Relaxed structures: Hf9Zr

One point defect at a time was put into Hf9Zr: Zr vacancy; Hf vacancy (site 5 of 5). The perfect cell has 40 atoms. Its lattice was held, and the atoms relaxed.

Hf9Zr (P-6m2), relaxed in PBEsol (Quantum ESPRESSO):
{"group": "P-6m2", "cell": {"a": 3.167, "c": 25.068}, "sites": [["Hf", "1d", "1/3", "2/3", 0.5], ["Hf", "2g", 0, 0, 0.2007], ["Hf", "2g", 0, 0, 0.4003], ["Hf", "2h", "1/3", "2/3", 0.1014], ["Hf", "2h", "1/3", "2/3", 0.3006], ["Zr", "1a", 0, 0, 0]]}

A neutral Zr vacancy in Hf9Zr (P-6m2), 40-atom cell, relaxed in PBEsol (Quantum ESPRESSO):
{"group": "P-6m2", "cell": {"a": 6.334, "c": 25.068}, "sites": [["Hf", "1f", "2/3", "1/3", 0.5], ["Hf", "2g", 0, 0, 0.1956], ["Hf", "2g", 0, 0, 0.3993], ["Hf", "2i", "2/3", "1/3", 0.101], ["Hf", "2i", "2/3", "1/3", 0.2994], ["Hf", "3k", 0.1667, 0.3335, 0.5], ["Hf", "6n", 0.0015, 0.5007, 0.1989], ["Hf", "6n", 0.1661, 0.3322, 0.2987], ["Hf", "6n", 0.1664, 0.3328, 0.0984], ["Hf", "6n", 0.5001, 0.0002, 0.3996], ["Zr", "3j", 0.5066, 0.0132, 0]]}

A neutral Hf vacancy (site 5 of 5) in Hf9Zr (P-6m2), 40-atom cell, relaxed in PBEsol (Quantum ESPRESSO):
{"group": "P-6m2", "cell": {"a": 6.334, "c": 25.068}, "sites": [["Hf", "2g", 0, 0, 0.1025], ["Hf", "2g", 0, 0, 0.3058], ["Hf", "2h", "1/3", "2/3", 0.202], ["Hf", "2h", "1/3", "2/3", 0.4006], ["Hf", "3k", 0.0129, 0.5065, 0.5], ["Hf", "6n", 0.0002, 0.5001, 0.1022], ["Hf", "6n", 0.3321, 0.1661, 0.4035], ["Hf", "6n", 0.3323, 0.1661, 0.2027], ["Hf", "6n", 0.5009, 0.0018, 0.3024], ["Zr", "1c", "1/3", "2/3", 0], ["Zr", "3j", 0.3334, 0.1667, 0]]}
